Tetragonal Ca4CuAg3Te4F4 from first principles

Ca4CuAg3Te4F4 was derived from CaCuTeF (P4/nmm) by replacing 75% of the Cu by Ag in an ordered pattern.

We optimised the atoms and lattice with plane-wave r2SCAN in VASP, keeping the symmetry. We then ran the hybrid HSE06 (VASP) on the result. For comparison we relaxed it with PBEsol (VASP).

Computing times, on virtual CPUs of a shared Intel Xeon server
Method | k-points | One run
r2SCAN (VASP) | 4×4×4 | not given
r2SCAN (GPAW) | 4×4×4 | 18 min on 8 CPUs
PBEsol (VASP) | 4×4×4 | not given
LAK (VASP) | 4×4×4 | not given
SOGGA11-X (VASP) | 2×2×2 | not given
HSE06 (VASP) | 2×2×2 | not given
One run is the wall time to compute the 16-atom cell from scratch, at fixed geometry with those k-points, plus any analysis of its bands, orbitals and charges, which differs between methods.

Spin-orbit coupling is left out of the properties listed below, though the crystal holds Te.

Method | Band gap (eV) | Formation energy (eV/atom) | Volume per atom (Å³) | Harmonic-mean electron mass (m_e)
r2SCAN | 1.89 | −2.065 | 20.40 | 0.263
HSE06 | 2.29 | n/a | n/a | n/a
PBEsol | 1.39 | −1.876 | 19.67 | 0.218

In r2SCAN the gap is direct in this ordered cell; the conduction edge is mainly Te s and Ag s. SOGGA11-X typically makes a semiconductor's gap 1.6 eV too wide. The hybrid SOGGA11-X in the program VASP disagrees on the band gap, giving 3.94 eV.

At 0 K, the machine-learned potential PET-MAD-S 1.6+D3(BJ) finds no imaginary vibration in a supercell of 64 atoms. Its r2SCAN energy of mixing from CaCuTeF and CaAgTeF in the P4/nmm structure is +12 meV/atom.

data_Ca4CuAg3Te4F4
_symmetry_space_group_name_H-M 'I-42m'
_symmetry_Int_Tables_number 121
_cell_length_a 5.851
_cell_length_b 5.851
_cell_length_c 19.069
_cell_angle_alpha 90
_cell_angle_beta 90
_cell_angle_gamma 90
loop_
_atom_site_label
_atom_site_fract_x
_atom_site_fract_y
_atom_site_fract_z
F1 0 0.5 0.25
F2 0 0 0.2488
Ca1 0.248 0.248 0.1859
Ag1 0 0.5 0
Ag2 0 0 0
Cu1 0 0 0.5
Te1 0.2399 0.2399 0.3981